Relaxed structures: MgZn4O5

In MgZn4O5, a fraction x of the O atoms was replaced by S. Every composition used one cell of 10 atoms with 5 of these sites, and the atoms and the lattice relaxed.

MgZn4O5 (Imm2), relaxed in r2SCAN+D3(BJ)-ATM:
{"group": "Imm2", "cell": {"a": 3.219, "b": 16.064, "c": 4.531}, "sites": [["Mg", "2b", 0, 0.5, 0.0041], ["O", "2a", 0, 0, 0.7481], ["O", "4d", 0, 0.1998, 0.7489], ["O", "4d", 0, 0.4008, 0.7516], ["Zn", "4d", 0, 0.0999, 0.0008], ["Zn", "4d", 0, 0.3, 0.9976]]}

MgZn4S2O3 (Cm), relaxed in PBEsol:
{"group": "Cm", "cell": {"a": 17.894, "b": 3.476, "c": 4.825, "beta": 105.48}, "sites": [["Mg", "2a", 0.4817, 0, 0.5399], ["O", "2a", 0.2007, 0, 0.9355], ["O", "2a", 0.4031, 0, 0.1576], ["O", "2a", 0.4972, 0.5, 0.7551], ["S", "2a", 0.0942, 0.5, 0.3403], ["S", "2a", 0.3085, 0.5, 0.5557], ["Zn", "2a", 0.101, 0, 0.0446], ["Zn", "2a", 0.2004, 0.5, 0.7208], ["Zn", "2a", 0.2988, 0, 0.2397], ["Zn", "2a", 0.4143, 0.5, 0.9609]]}

MgZn4S3O2 (Imm2), relaxed in PBEsol:
{"group": "Imm2", "cell": {"a": 3.591, "b": 18.124, "c": 4.956}, "sites": [["Mg", "2b", 0, 0.5, 0.9429], ["O", "4d", 0, 0.4034, 0.7502], ["S", "2a", 0, 0, 0.7721], ["S", "4d", 0, 0.1996, 0.7525], ["Zn", "4d", 0, 0.1022, 0.0448], ["Zn", "4d", 0, 0.3135, 0.97]]}

MgZn4S3O2 (Imm2), relaxed in r2SCAN+D3(BJ)-ATM:
{"group": "Imm2", "cell": {"a": 3.598, "b": 18.127, "c": 4.949}, "sites": [["Mg", "2b", 0, 0.5, 0.0565], ["O", "4d", 0, 0.404, 0.2494], ["S", "2a", 0, 0, 0.2307], ["S", "4d", 0, 0.1992, 0.2474], ["Zn", "4d", 0, 0.1018, 0.9539], ["Zn", "4d", 0, 0.3138, 0.0307]]}

MgZn4S4O (Imm2), relaxed in PBEsol:
{"group": "Imm2", "cell": {"a": 3.707, "b": 18.425, "c": 5.203}, "sites": [["Mg", "2b", 0, 0.5, 0.0895], ["O", "2a", 0, 0, 0.7617], ["S", "4d", 0, 0.1941, 0.7385], ["S", "4d", 0, 0.4061, 0.7471], ["Zn", "4d", 0, 0.0884, 0.9876], ["Zn", "4d", 0, 0.2989, 0.9762]]}

MgZn4S5 (Imm2), relaxed in PBEsol:
{"group": "Imm2", "cell": {"a": 3.823, "b": 19.172, "c": 5.416}, "sites": [["Mg", "2b", 0, 0.5, 0.0002], ["S", "2a", 0, 0, 0.7724], ["S", "4d", 0, 0.2002, 0.7452], ["S", "4d", 0, 0.3954, 0.7445], ["Zn", "4d", 0, 0.1026, 0.0002], ["Zn", "4d", 0, 0.298, 0.9988]]}

MgZn4S5 (Imm2), relaxed in r2SCAN+D3(BJ)-ATM:
{"group": "Imm2", "cell": {"a": 3.83, "b": 19.194, "c": 5.423}, "sites": [["Mg", "2b", 0, 0.5, 0.0007], ["S", "2a", 0, 0, 0.7698], ["S", "4d", 0, 0.2002, 0.7455], ["S", "4d", 0, 0.396, 0.7453], ["Zn", "4d", 0, 0.1024, 0.0003], ["Zn", "4d", 0, 0.2982, 0.9988]]}
